Ir6LiAl5 (Cmmm)

Ir6LiAl5 was built from Ir6ZnAl5 (Cmmm) by replacing Zn by Li.

We optimised the atoms and lattice with plane-wave r2SCAN in VASP, keeping the symmetry. For comparison we relaxed it with PBEsol (VASP) and the machine-learned potential PET-MAD-S 1.6.

Computing times, on virtual CPUs of a shared Intel Xeon server
Method | k-points | One run
r2SCAN (VASP) | 7×7×5 | not given
r2SCAN (GPAW) | 7×7×5 | 6 min on 8 CPUs
PBEsol (VASP) | 7×7×5 | not given
MS-B86bl (VASP) | 7×7×5 | not given
PET-MAD-S 1.6 | n/a | under 1 s on 1 CPU
One run is the wall time to compute the 12-atom cell from scratch, at fixed geometry with those k-points, plus any analysis of its bands, orbitals and charges, which differs between methods.

The density of states is a broadened average over interpolated bands, and can be 20% or more from the value at the Fermi level itself.

Orthorhombic, Cmmm (No. 65), with a = 4.203 Å, b = 12.605 Å, c = 5.968 Å
Al 2c (0, 1/2, 1/2), 4i (0, 0.1628, 0), 4j (0, 0.1674, 1/2)
Li 2b (0, 1/2, 0)
Ir 4k (0, 0, 0.252), 8n (0, 0.3325, 0.249)

Property | Method and value
Formation energy (eV/atom) | r2SCAN gives −1.002, PBEsol gives −0.876, PET-MAD-S 1.6 gives −0.949
Volume per atom (Å³) | r2SCAN gives 13.17, PBEsol gives 13.11, PET-MAD-S 1.6 gives 13.25
Bulk modulus (GPa) | PET-MAD-S 1.6 gives 212
Density of states within 0.4 eV of E_F (states/eV per atom) | r2SCAN gives 0.18, PBEsol gives 0.21

It has no band gap in r2SCAN, and the states at the Fermi level are mainly Ir d.

At 0 K, PET-MAD-S 1.6 finds no imaginary vibration at the zone centre.